Relaxed structures: Pt3In2

In Pt3In2, one In atom in 16 (site 1 of 3) was replaced by Mg or Sn. All runs used one cell of 40 atoms, in which the atoms and the lattice relaxed.

Pt3In2 (P63/mmc), relaxed in r2SCAN+rVV10:
{"group": "P6_3/mmc", "cell": {"a": 5.591, "c": 13.733}, "sites": [["In", "2b", 0, 0, 0.25], ["In", "2c", "1/3", "2/3", 0.25], ["In", "4f", "1/3", "2/3", 0.5842], ["Pt", "12k", 0.1658, 0.3316, 0.09]]}

Mg substituting for In (site 1 of 3) in Pt3In2 (P63/mmc), 1 in 16, relaxed in r2SCAN:
{"group": "P-6m2", "cell": {"a": 5.604, "c": 27.604}, "sites": [["In", "1b", 0, 0, 0.5], ["In", "1c", "1/3", "2/3", 0], ["In", "1d", "1/3", "2/3", 0.5], ["In", "2g", 0, 0, 0.2488], ["In", "2h", "1/3", "2/3", 0.165], ["In", "2h", "1/3", "2/3", 0.3334], ["In", "2i", "2/3", "1/3", 0.0809], ["In", "2i", "2/3", "1/3", 0.2491], ["In", "2i", "2/3", "1/3", 0.4155], ["Mg", "1a", 0, 0, 0], ["Pt", "6n", 0.1646, 0.3292, 0.0788], ["Pt", "6n", 0.1656, 0.3312, 0.4201], ["Pt", "6n", 0.331, 0.1655, 0.329], ["Pt", "6n", 0.3322, 0.1661, 0.1693]]}

Mg substituting for In (site 1 of 3) in Pt3In2 (P63/mmc), 1 in 16, relaxed in PBEsol:
{"group": "P-6m2", "cell": {"a": 5.575, "c": 27.382}, "sites": [["In", "1b", 0, 0, 0.5], ["In", "1c", "1/3", "2/3", 0], ["In", "1d", "1/3", "2/3", 0.5], ["In", "2g", 0, 0, 0.2489], ["In", "2h", "1/3", "2/3", 0.1665], ["In", "2h", "1/3", "2/3", 0.332], ["In", "2i", "2/3", "1/3", 0.0795], ["In", "2i", "2/3", "1/3", 0.2492], ["In", "2i", "2/3", "1/3", 0.417], ["Mg", "1a", 0, 0, 0], ["Pt", "6n", 0.165, 0.3299, 0.0797], ["Pt", "6n", 0.1658, 0.3316, 0.4193], ["Pt", "6n", 0.3314, 0.1657, 0.3298], ["Pt", "6n", 0.3326, 0.1663, 0.1686]]}

Mg substituting for In (site 1 of 3) in Pt3In2 (P63/mmc), 1 in 16, relaxed in r2SCAN+rVV10:
{"group": "P-6m2", "cell": {"a": 5.583, "c": 27.398}, "sites": [["In", "1b", 0, 0, 0.5], ["In", "1c", "1/3", "2/3", 0], ["In", "1d", "1/3", "2/3", 0.5], ["In", "2g", 0, 0, 0.2488], ["In", "2h", "1/3", "2/3", 0.1661], ["In", "2h", "1/3", "2/3", 0.3323], ["In", "2i", "2/3", "1/3", 0.0797], ["In", "2i", "2/3", "1/3", 0.2491], ["In", "2i", "2/3", "1/3", 0.4166], ["Mg", "1a", 0, 0, 0], ["Pt", "6n", 0.1648, 0.3296, 0.0791], ["Pt", "6n", 0.1658, 0.3315, 0.4197], ["Pt", "6n", 0.3313, 0.1657, 0.3293], ["Pt", "6n", 0.3325, 0.1662, 0.1689]]}

Sn substituting for In (site 1 of 3) in Pt3In2 (P63/mmc), 1 in 16, relaxed in r2SCAN:
{"group": "P-6m2", "cell": {"a": 5.615, "c": 27.662}, "sites": [["In", "1b", 0, 0, 0.5], ["In", "1c", "1/3", "2/3", 0], ["In", "1d", "1/3", "2/3", 0.5], ["In", "2g", 0, 0, 0.2504], ["In", "2h", "1/3", "2/3", 0.166], ["In", "2h", "1/3", "2/3", 0.334], ["In", "2i", "2/3", "1/3", 0.0853], ["In", "2i", "2/3", "1/3", 0.2501], ["In", "2i", "2/3", "1/3", 0.4162], ["Pt", "6n", 0.1652, 0.3304, 0.0786], ["Pt", "6n", 0.1657, 0.3314, 0.4203], ["Pt", "6n", 0.3305, 0.1652, 0.1703], ["Pt", "6n", 0.3317, 0.1658, 0.3297], ["Sn", "1a", 0, 0, 0]]}

Sn substituting for In (site 1 of 3) in Pt3In2 (P63/mmc), 1 in 16, relaxed in PBEsol:
{"group": "P-6m2", "cell": {"a": 5.586, "c": 27.438}, "sites": [["In", "1b", 0, 0, 0.5], ["In", "1c", "1/3", "2/3", 0], ["In", "1d", "1/3", "2/3", 0.5], ["In", "2g", 0, 0, 0.2504], ["In", "2h", "1/3", "2/3", 0.1675], ["In", "2h", "1/3", "2/3", 0.3326], ["In", "2i", "2/3", "1/3", 0.0839], ["In", "2i", "2/3", "1/3", 0.25], ["In", "2i", "2/3", "1/3", 0.4176], ["Pt", "6n", 0.1654, 0.3309, 0.0795], ["Pt", "6n", 0.1659, 0.3318, 0.4195], ["Pt", "6n", 0.3309, 0.1655, 0.1695], ["Pt", "6n", 0.332, 0.166, 0.3305], ["Sn", "1a", 0, 0, 0]]}

Sn substituting for In (site 1 of 3) in Pt3In2 (P63/mmc), 1 in 16, relaxed in r2SCAN+rVV10:
{"group": "P-6m2", "cell": {"a": 5.594, "c": 27.463}, "sites": [["In", "1b", 0, 0, 0.5], ["In", "1c", "1/3", "2/3", 0], ["In", "1d", "1/3", "2/3", 0.5], ["In", "2g", 0, 0, 0.2504], ["In", "2h", "1/3", "2/3", 0.1671], ["In", "2h", "1/3", "2/3", 0.3329], ["In", "2i", "2/3", "1/3", 0.0843], ["In", "2i", "2/3", "1/3", 0.2501], ["In", "2i", "2/3", "1/3", 0.4173], ["Pt", "6n", 0.1654, 0.3307, 0.079], ["Pt", "6n", 0.1659, 0.3317, 0.42], ["Pt", "6n", 0.3308, 0.1654, 0.17], ["Pt", "6n", 0.332, 0.166, 0.3301], ["Sn", "1a", 0, 0, 0]]}
